Monoclinic ScBi3Se4Te2 from first principles

ScBi3Se4Te2 was built from ScSb3Se4Te2 (Cm; itself made from Sb2Se2Te by substitution) by replacing Sb by Bi.

How was it computed?
Structure relaxed by r2SCAN+D3(BJ) in our DFT code. Also run on that structure: the hybrid HSE06+D3(BJ) (VASP). Relaxed separately: rVV10 (our DFT code).

Computing times, on virtual CPUs of a shared AMD EPYC server
Method | k-points | One run
r2SCAN+D3(BJ) (our DFT code) | 6×4×6 | 3 min on 1 CPU
rVV10 (our DFT code) | 6×4×6 | 2.4 min on 1 CPU
r2SCAN (VASP) | 6×4×6 | not given
mTASK (VASP) | 6×4×6 | not given
HSEsol+SOC (our DFT code) | 4×2×4 | 8.6 min on 8 CPUs
HSE06+D3(BJ) (VASP) | 4×2×4 | not given
One run is the wall time to compute the 10-atom cell from scratch, at fixed geometry with those k-points, plus any analysis of its bands, orbitals and charges, which differs between methods.

Spin-orbit coupling is left out of the properties listed below, though the crystal holds Bi and Te.

Where are the atoms?
data_ScBi3Se4Te2
_symmetry_space_group_name_H-M 'Cm'
_symmetry_Int_Tables_number 8
_cell_length_a 20.007
_cell_length_b 4.128
_cell_length_c 7.312
_cell_angle_alpha 90
_cell_angle_beta 96.28
_cell_angle_gamma 90
loop_
_atom_site_label
_atom_site_fract_x
_atom_site_fract_y
_atom_site_fract_z
Sc1 0.0907 0 0.7049
Se1 0.0091 0 0.9785
Se2 0.3363 0 0.1185
Se3 0.5142 0 0.5291
Se4 0.836 0 0.6039
Bi1 0.9104 0 0.304
Bi2 0.6085 0 0.1985
Bi3 0.4154 0 0.7996
Te1 0.1858 0 0.4187
Te2 0.6809 0 0.8733

What does the calculation predict?
Property | r2SCAN+D3(BJ) | HSE06+D3(BJ) | rVV10
Band gap (eV) | 0.95 | 1.15 | 0.49
Formation energy (eV/atom) | −0.706 | n/a | −0.593
Volume per atom (Å³) | 30.01 | n/a | 30.87
Harmonic-mean electron mass (m_e) | 0.302 | n/a | 0.252
Harmonic-mean hole mass (m_e) | 0.63 | n/a | 0.44
Highest TO phonon at Γ (cm⁻¹) | 232 | n/a | 209

In r2SCAN+D3(BJ) the valence edge is mainly Te p and Se p. mTASK in the program VASP disagrees on the band gap, giving 1.50 eV.

What is known of its stability?
At 0 K, r2SCAN+D3(BJ) finds no imaginary vibration at the zone centre.